Relaxed structures: Ga4Sb3As

In Ga4Sb3As, every Ga atom was replaced by Al or In. Each began in the structure of Ga4Sb3As, and the atoms and the lattice relaxed within its symmetry.

Al4Sb3As (P-43m), held on the lattice of Ga4Sb3As, relaxed in PBE (VASP):
{"group": "P-43m", "cell": {"a": 6.102}, "sites": [["Al", "4e", 0.2403, 0.2403, 0.7597], ["As", "1a", 0, 0, 0], ["Sb", "3c", 0, 0.5, 0.5]]}
